Crystal record: BaPtWO6 (P312)

This crystal was modelled from SrPtWO6 (P312) by replacing Sr by Ba.

Structure relaxed by HSE06 in our DFT code. Relaxed separately: r2SCAN (our DFT code), the hybrid r2SCAN0+SOC (our DFT code) and the machine-learned potential PET-OMAD-S.

Computing times, on virtual CPUs of a shared AMD EPYC server
Method | k-points | One run
HSE06 (our DFT code) | 5×5×5 | 56 s on 2 CPUs
r2SCAN (our DFT code) | 5×5×5 | 31 s on 1 CPU
mBJ (VASP) | 5×5×5 | not given
r2SCAN0+SOC (our DFT code) | 3×3×3 | 3.9 min on 2 CPUs
PET-OMAD-S | n/a | under 1 s on 1 CPU
One run is the wall time to compute the 9-atom cell from scratch, at fixed geometry with those k-points, plus any analysis of its bands, orbitals and charges, which differs between methods. Semilocal runs correct the energies, forces and stresses of r2SCAN0+SOC (our DFT code) for a coarse k-mesh, and a single run's time leaves them out.

r2SCAN0 is a global hybrid on r2SCAN. r2SCAN0 typically makes a semiconductor's gap 0.7 eV too wide.

Property | Method and value
Band gap (eV) | HSE06 gives 3.33, r2SCAN gives 2.10, r2SCAN0+SOC gives 4.10
Formation energy (eV/atom) | HSE06 gives −1.864, r2SCAN gives −2.017
Volume per atom (Å³) | HSE06 gives 15.27, r2SCAN gives 15.38, r2SCAN0+SOC gives 15.11, PET-OMAD-S gives 15.23
Bulk modulus (GPa) | PET-OMAD-S gives 91
Harmonic-mean hole mass (m_e) | r2SCAN gives 1.41
Shear modulus (GPa) | PET-OMAD-S gives 32
Debye temperature from elasticity (K) | PET-OMAD-S gives 282
Highest TO phonon at Γ (cm⁻¹) | HSE06 gives 788, r2SCAN gives 762, PET-OMAD-S gives 737

In HSE06 the gap is nearly direct. mBJ in the program VASP disagrees on the harmonic-mean hole mass, giving 1.82 m_e. TASK in the program GPAW has no result, as it didn't converge within the allowed steps.

At 0 K, HSE06 finds no imaginary vibration at the zone centre.

The crystal is trigonal (P312). Its primitive cell in POSCAR format:
BaPtWO6
1.0
5.2687 0 0
-2.6343 4.5628 0
0 0 5.7172
O Ba W Pt
6 1 1 1
Direct
0.3874 0.0123 0.3129
0.9877 0.3751 0.3129
0.6249 0.6126 0.3129
0.9877 0.6126 0.6871
0.6249 0.0123 0.6871
0.3874 0.3751 0.6871
0 0 0
0.6667 0.3333 0.5
0.3333 0.6667 0.5

Ba has 6 O at 2.69 Å; Pt has 6 O at 2.01 Å; W has 6 O at 1.92 Å.